Relaxed structures: SnPN3

In SnPN3, every Sn atom was replaced by Si or Ge. Each began in the structure of SnPN3, and the atoms and the lattice relaxed within its symmetry.

GePN3 (Amm2), relaxed in PBE:
{"group": "Amm2", "cell": {"a": 2.85, "b": 5.258, "c": 8.078}, "sites": [["Ge", "2a", 0, 0, 0.57], ["N", "2a", 0, 0, 0.8121], ["N", "4e", 0.5, 0.2373, 0.5317], ["P", "2b", 0.5, 0, 0.9265]]}

GePN3 (Amm2), held on the lattice of SnPN3, relaxed in PBE:
{"group": "Amm2", "cell": {"a": 3.027, "b": 5.506, "c": 8.463}, "sites": [["Ge", "2a", 0, 0, 0.5714], ["N", "2a", 0, 0, 0.8178], ["N", "4e", 0.5, 0.2348, 0.5267], ["P", "2b", 0.5, 0, 0.9293]]}
